Relaxed structures: GeSi4

In GeSi4, every Ge atom was replaced by C or Sn. Each began in the structure of GeSi4, and the atoms and the lattice relaxed within its symmetry.

CSi4 (C2), relaxed in PBEsol (Quantum ESPRESSO):
{"group": "C2", "cell": {"a": 10.952, "b": 4.992, "c": 7.8, "beta": 133.8}, "sites": [["C", "4c", 0.1954, 0.1516, 0.0826], ["Si", "2a", 0, 0.9776, 0], ["Si", "2b", 0, 0.1523, 0.5], ["Si", "4c", 0.0921, 0.6524, 0.2837], ["Si", "4c", 0.1373, 0.4039, 0.8476], ["Si", "4c", 0.2152, 0.8521, 0.6414]]}

SnSi4 (C2), held on the lattice of GeSi4, relaxed in PBEsol (Quantum ESPRESSO):
{"group": "C2", "cell": {"a": 12.237, "b": 5.473, "c": 8.653, "beta": 134.99}, "sites": [["Si", "2a", 0, 0.1482, 0], ["Si", "2b", 0, 0.8492, 0.5], ["Si", "4c", 0.0813, 0.5993, 0.3866], ["Si", "4c", 0.1056, 0.35, 0.8999], ["Si", "4c", 0.1923, 0.0772, 0.805], ["Sn", "4c", 0.1985, 0.8498, 0.2921]]}
